Relaxed structures: Hg4As

In Hg4As, every As atom was replaced by P or Sb. Each began in the structure of Hg4As, and the atoms and the lattice relaxed within its symmetry.

Hg4Sb (R-3m), held on the lattice of Hg4As, relaxed in PBEsol (VASP):
{"group": "R-3m", "cell": {"a": 3.059, "c": 41.25}, "sites": [["Hg", "6c", 0, 0, 0.1993], ["Hg", "6c", 0, 0, 0.4023], ["Sb", "3a", 0, 0, 0]]}
